Tetragonal LuAlH5F from first principles

LuAlH5F was derived from LuAlF6 (R-3) by replacing 83.3% of the F by H in an ordered pattern.

How was it computed?
Structure relaxed by HSE06 in the program VASP. Also run on that structure: r2SCAN+D4 (VASP) and mTASK (VASP). Relaxed separately: r2SCAN (VASP).

Computing times, on virtual CPUs of a shared AMD EPYC server
Method | k-points | One run
HSE06 (VASP) | 3×3×3 | 5.7 min on 2 CPUs
r2SCAN (VASP) | 6×6×6 | 4.1 min on 1 CPU
r2SCAN+D4 (VASP) | 6×6×6 | 7.3 min on 1 CPU
mTASK (VASP) | 6×6×6 | 5 min on 1 CPU
DD-r2SCANH (VASP) | 3×3×3 | 4.3 min on 2 CPUs
One run is the wall time to compute the 8-atom cell from scratch, at fixed geometry with those k-points, plus any analysis of its bands, orbitals and charges, which differs between methods. One run of DD-r2SCANH (VASP) leaves out the run for its permittivity. Semilocal runs correct the energies, forces and stresses of HSE06 (VASP) for a coarse k-mesh, and a single run's time leaves them out.

A machine-learned potential finds that this structure, once disturbed, distorts and gains at least 33 meV per atom. mTASK is a more strongly nonlocal form of the meta-GGA TASK, made for the gaps of low-dimensional materials. The HSE06 k-mesh is coarse, which can put its gap about 0.05 eV off.

Where are the atoms?
{"space_group": "I4mm (No. 107)", "abc_angstrom": [5.305, 5.305, 7.749], "angles": [90, 90, 90], "sites": [["H", "8c", 0.2731, 0.2731, 0.0012], ["H", "2a", 0, 0, 0.7261], ["F", "2a", 0, 0, 0.2672], ["Al", "2a", 0, 0, 0.5056], ["Lu", "2a", 0, 0, 0.9963]]}

Lu has 1 F at 2.10 and 5 H at 2.05 to 2.09 Å; Al has 1 F at 1.85 and 5 H at 1.70 to 1.71 Å.

What does the calculation predict?
Property | Method and value
Band gap (eV) | HSE06 gives 3.93, r2SCAN gives 3.06, r2SCAN+D4 gives 3.09, mTASK gives 6.45
Formation energy (eV/atom) | HSE06 gives −0.795, r2SCAN gives −0.827
Volume per atom (Å³) | HSE06 gives 13.63, r2SCAN gives 13.45
Harmonic-mean electron mass (m_e) | r2SCAN gives 0.697, mTASK gives 0.909

In HSE06 the gap is indirect.

What is known of its stability?
At 0 K, PBEsol in the program GPAW finds it unstable, with imaginary vibration at the zone centre (down to 269i cm⁻¹).